Orthorhombic La5Bi4As from first principles

La5Bi4As was modelled from La5P4As (Immm) by replacing P by Bi.

We optimised the atoms and lattice with plane-wave r2SCAN in VASP, keeping the symmetry. We then ran MS-B86bl (VASP) on the result. For comparison we relaxed it with PBEsol (VASP) and the machine-learned potential SevenNet-0.

Computing times, on virtual CPUs of a shared Intel Xeon server
Method | k-points | One run
r2SCAN (VASP) | 7×7×7 | 8.1 min on 16 CPUs
PBEsol (VASP) | 7×7×7 | 3.4 min on 16 CPUs
MS-B86bl (VASP) | 7×7×7 | 63 min on 8 CPUs
HSE06 (VASP) | 4×4×4 | 60 min on 16 CPUs
SevenNet-0 | n/a | under 1 s on 1 CPU
One run is the wall time to compute the 10-atom cell from scratch, at fixed geometry with those k-points, plus any analysis of its bands, orbitals and charges, which differs between methods.

MS-B86bl is a meta-GGA “made simple”, meant for molecules on metals. The density of states is a broadened average over interpolated bands, and can be 20% or more from the value at the Fermi level itself.

data_La5Bi4As
_symmetry_space_group_name_H-M 'Immm'
_symmetry_Int_Tables_number 71
_cell_length_a 4.623
_cell_length_b 6.58
_cell_length_c 23.263
_cell_angle_alpha 90
_cell_angle_beta 90
_cell_angle_gamma 90
loop_
_atom_site_label
_atom_site_fract_x
_atom_site_fract_y
_atom_site_fract_z
Bi1 0.5 0 0.0997
Bi2 0 0.5 0.1964
As1 0 0.5 0
La1 0 0 0
La2 0 0 0.2014
La3 0 0 0.4081

At 0 K, SevenNet-0 finds no imaginary vibration in a supercell of 40 atoms.

Formation energy (eV/atom): r2SCAN gives −1.405, PBEsol gives −1.137, SevenNet-0 gives −1.138
Volume per atom (Å³): r2SCAN gives 35.38, PBEsol gives 33.79, SevenNet-0 gives 35.41
Bulk modulus (GPa): SevenNet-0 gives 50
Density of states at E_F (states/eV per atom): r2SCAN gives 0.08, PBEsol gives 0.16, MS-B86bl gives 0.14

It has no band gap in r2SCAN, and the states at the Fermi level are mainly Bi p and La d.